Relaxed structures: YPb2SbO6

One point defect at a time was put into YPb2SbO6: Sb vacancy; Y-on-Sb antisite. The perfect cell has 40 atoms. Its lattice was held, and the atoms relaxed.

YPb2SbO6 (C2/m), relaxed in r2SCAN+rVV10:
{"group": "C2/m", "cell": {"a": 10.013, "b": 5.827, "c": 5.938, "beta": 124.98}, "sites": [["O", "4i", 0.2333, 0.5, 0.8074], ["O", "8j", 0.0478, 0.26, 0.3161], ["Pb", "4i", 0.2454, 0, 0.7245], ["Sb", "2d", 0, 0.5, 0.5], ["Y", "2a", 0, 0, 0]]}

A neutral Sb vacancy in YPb2SbO6 (C2/m), 40-atom cell, relaxed in r2SCAN:
{"group": "C2/m", "cell": {"a": 11.908, "b": 11.706, "c": 10.035, "beta": 124.89}, "sites": [["O", "4i", 0.1697, 0.5, 0.7776], ["O", "4i", 0.2096, 0, 0.7219], ["O", "8j", 0.0698, 0.3787, 0.931], ["O", "8j", 0.0698, 0.1184, 0.4239], ["O", "8j", 0.0941, 0.1338, 0.9478], ["O", "8j", 0.1049, 0.3863, 0.4304], ["O", "8j", 0.1606, 0.2412, 0.2297], ["Pb", "4i", 0.0964, 0.5, 0.2589], ["Pb", "4i", 0.1282, 0, 0.2531], ["Pb", "8j", 0.1113, 0.3062, 0.7305], ["Sb", "2c", 0, 0, 0.5], ["Sb", "4g", 0, 0.246, 0], ["Y", "4f", 0.25, 0.25, 0.5], ["Y", "4i", 0.2281, 0, 0.959]]}

A neutral Sb vacancy in YPb2SbO6 (C2/m), 40-atom cell, relaxed in PBEsol:
{"group": "C2/m", "cell": {"a": 11.859, "b": 11.676, "c": 10.012, "beta": 124.91}, "sites": [["O", "4i", 0.1706, 0.5, 0.7775], ["O", "4i", 0.2096, 0, 0.7231], ["O", "8j", 0.0703, 0.3792, 0.9305], ["O", "8j", 0.0706, 0.1199, 0.4241], ["O", "8j", 0.0952, 0.1343, 0.9471], ["O", "8j", 0.1053, 0.3862, 0.4333], ["O", "8j", 0.1623, 0.2405, 0.2315], ["Pb", "4i", 0.0963, 0.5, 0.2605], ["Pb", "4i", 0.1328, 0, 0.2548], ["Pb", "8j", 0.1109, 0.3038, 0.7304], ["Sb", "2c", 0, 0, 0.5], ["Sb", "4g", 0, 0.246, 0], ["Y", "4f", 0.25, 0.25, 0.5], ["Y", "4i", 0.2278, 0, 0.9595]]}

A neutral Sb vacancy in YPb2SbO6 (C2/m), 40-atom cell, relaxed in r2SCAN+rVV10:
{"group": "C2/m", "cell": {"a": 11.875, "b": 11.654, "c": 10.013, "beta": 124.98}, "sites": [["O", "4i", 0.1696, 0.5, 0.777], ["O", "4i", 0.2098, 0, 0.7212], ["O", "8j", 0.0693, 0.1191, 0.4233], ["O", "8j", 0.0701, 0.3792, 0.9311], ["O", "8j", 0.0947, 0.1344, 0.9484], ["O", "8j", 0.1046, 0.3864, 0.4326], ["O", "8j", 0.1608, 0.2421, 0.2303], ["Pb", "4i", 0.0957, 0.5, 0.26], ["Pb", "4i", 0.1315, 0, 0.2534], ["Pb", "8j", 0.1115, 0.3041, 0.7306], ["Sb", "2c", 0, 0, 0.5], ["Sb", "4g", 0, 0.2467, 0], ["Y", "4f", 0.25, 0.25, 0.5], ["Y", "4i", 0.228, 0, 0.9583]]}

A neutral Y-on-Sb antisite in YPb2SbO6 (C2/m), 40-atom cell, spin-polarized, relaxed in r2SCAN:
{"group": "C2/m", "cell": {"a": 11.908, "b": 11.706, "c": 10.035, "beta": 124.89}, "sites": [["O", "4i", 0.1521, 0, 0.7299], ["O", "4i", 0.1976, 0.5, 0.7548], ["O", "8j", 0.0801, 0.1238, 0.9372], ["O", "8j", 0.0836, 0.3735, 0.417], ["O", "8j", 0.0934, 0.1171, 0.45], ["O", "8j", 0.0956, 0.3645, 0.953], ["O", "8j", 0.1567, 0.2387, 0.2294], ["Pb", "4i", 0.1099, 0, 0.2428], ["Pb", "4i", 0.1146, 0.5, 0.2512], ["Pb", "8j", 0.107, 0.2493, 0.7466], ["Sb", "2c", 0, 0, 0.5], ["Sb", "4g", 0, 0.2471, 0], ["Y", "2d", 0, 0.5, 0.5], ["Y", "4f", 0.25, 0.25, 0.5], ["Y", "4i", 0.2495, 0, 0.9931]]}

A neutral Y-on-Sb antisite in YPb2SbO6 (C2/m), 40-atom cell, spin-polarized, relaxed in PBEsol:
{"group": "C2/m", "cell": {"a": 11.859, "b": 11.676, "c": 10.012, "beta": 124.91}, "sites": [["O", "4i", 0.1549, 0, 0.7312], ["O", "4i", 0.1952, 0.5, 0.7545], ["O", "8j", 0.0814, 0.1245, 0.9371], ["O", "8j", 0.0845, 0.3737, 0.4179], ["O", "8j", 0.0934, 0.1181, 0.4495], ["O", "8j", 0.0956, 0.3657, 0.9526], ["O", "8j", 0.1591, 0.2387, 0.2311], ["Pb", "4i", 0.1119, 0, 0.2449], ["Pb", "4i", 0.1138, 0.5, 0.2502], ["Pb", "8j", 0.1083, 0.2497, 0.7466], ["Sb", "2c", 0, 0, 0.5], ["Sb", "4g", 0, 0.2471, 0], ["Y", "2d", 0, 0.5, 0.5], ["Y", "4f", 0.25, 0.25, 0.5], ["Y", "4i", 0.2495, 0, 0.9947]]}

A neutral Y-on-Sb antisite in YPb2SbO6 (C2/m), 40-atom cell, spin-polarized, relaxed in r2SCAN+rVV10:
{"group": "C2/m", "cell": {"a": 11.875, "b": 11.654, "c": 10.013, "beta": 124.98}, "sites": [["O", "4i", 0.1524, 0, 0.7304], ["O", "4i", 0.1978, 0.5, 0.7545], ["O", "8j", 0.0801, 0.1237, 0.9371], ["O", "8j", 0.0832, 0.3735, 0.4162], ["O", "8j", 0.0935, 0.1173, 0.4502], ["O", "8j", 0.0957, 0.3646, 0.9532], ["O", "8j", 0.1574, 0.2383, 0.2299], ["Pb", "4i", 0.1102, 0, 0.2435], ["Pb", "4i", 0.1149, 0.5, 0.2508], ["Pb", "8j", 0.1083, 0.2491, 0.7469], ["Sb", "2c", 0, 0, 0.5], ["Sb", "4g", 0, 0.2469, 0], ["Y", "2d", 0, 0.5, 0.5], ["Y", "4f", 0.25, 0.25, 0.5], ["Y", "4i", 0.2499, 0, 0.9939]]}
